Relaxed structures: Ge3Si7

Biaxial strain was applied to Ge3Si7 in the (0001) plane. Positive strain is tensile. Indices refer to the conventional cell of the ordered crystal (R3m). On the cubic axes of the simpler crystal in which Si and Ge aren't told apart, (0001) is of the type {111}. The atoms and the rest of the lattice relaxed, so that the only stress is the imposed one.

Ge3Si7 (R3m), -1% biaxial strain in the (0001) plane, relaxed in PBEsol (Quantum ESPRESSO):
{"group": "R3m", "cell": {"a": 3.85, "c": 47.811}, "sites": [["Ge", "3a", 0, 0, 0.2986], ["Ge", "3a", 0, 0, 0.3498], ["Ge", "3a", 0, 0, 0.7016], ["Si", "3a", 0, 0, 0.1013], ["Si", "3a", 0, 0, 0.1505], ["Si", "3a", 0, 0, 0.5001], ["Si", "3a", 0, 0, 0.5493], ["Si", "3a", 0, 0, 0.7517], ["Si", "3a", 0, 0, 0.899], ["Si", "3a", 0, 0, 0.9481]]}

Ge3Si7 (R3m), +1% biaxial strain in the (0001) plane, relaxed in PBEsol (Quantum ESPRESSO):
{"group": "R3m", "cell": {"a": 3.928, "c": 47.405}, "sites": [["Ge", "3a", 0, 0, 0.2983], ["Ge", "3a", 0, 0, 0.35], ["Ge", "3a", 0, 0, 0.7014], ["Si", "3a", 0, 0, 0.101], ["Si", "3a", 0, 0, 0.1507], ["Si", "3a", 0, 0, 0.4999], ["Si", "3a", 0, 0, 0.5496], ["Si", "3a", 0, 0, 0.752], ["Si", "3a", 0, 0, 0.8987], ["Si", "3a", 0, 0, 0.9483]]}

Ge3Si7 (R3m), +2% biaxial strain in the (0001) plane, relaxed in PBEsol (Quantum ESPRESSO):
{"group": "R3m", "cell": {"a": 3.967, "c": 47.217}, "sites": [["Ge", "3a", 0, 0, 0.2982], ["Ge", "3a", 0, 0, 0.3502], ["Ge", "3a", 0, 0, 0.7012], ["Si", "3a", 0, 0, 0.1009], ["Si", "3a", 0, 0, 0.1509], ["Si", "3a", 0, 0, 0.4998], ["Si", "3a", 0, 0, 0.5497], ["Si", "3a", 0, 0, 0.7521], ["Si", "3a", 0, 0, 0.8986], ["Si", "3a", 0, 0, 0.9484]]}

Ge3Si7 (R3m), +2% biaxial strain in the (0001) plane, other dimensions held, relaxed in PBEsol (Quantum ESPRESSO):
{"group": "R3m", "cell": {"a": 3.967, "c": 47.6}, "sites": [["Ge", "3a", 0, 0, 0.2983], ["Ge", "3a", 0, 0, 0.3501], ["Ge", "3a", 0, 0, 0.7013], ["Si", "3a", 0, 0, 0.101], ["Si", "3a", 0, 0, 0.1508], ["Si", "3a", 0, 0, 0.4999], ["Si", "3a", 0, 0, 0.5496], ["Si", "3a", 0, 0, 0.752], ["Si", "3a", 0, 0, 0.8987], ["Si", "3a", 0, 0, 0.9483]]}
